Relaxed structures: GaAl2Sb3

Films of GaAl2Sb3 with (11-20) faces were cut to different thicknesses. Each has the bulk's composition, and bare surfaces. Indices refer to the conventional cell of the ordered crystal (P3m1). On the cubic axes of the simpler crystal in which Al and Ga aren't told apart, (11-20) is of the type {110}. The in-plane lattice was held at the bulk's, and all atoms relaxed.

The (11-20) surface of GaAl2Sb3 (P3m1), 4.4 Å film, relaxed in PBEsol (VASP):
12
Lattice="10.6478 0 0 0 7.535 0 0 0 15.1752" pbc="T T F"
Sb 4.587 1.03 6.198
Sb 8.138 3.577 6.2
Sb 1.019 6.079 6.228
Al 6.952 1.482 7.336
Ga 10.507 3.964 7.303
Al 3.403 6.473 7.346
Al 3.403 2.705 7.829
Al 6.952 5.25 7.84
Ga 10.507 0.197 7.872
Sb 1.019 2.312 8.948
Sb 4.587 4.797 8.977
Sb 8.138 7.345 8.976
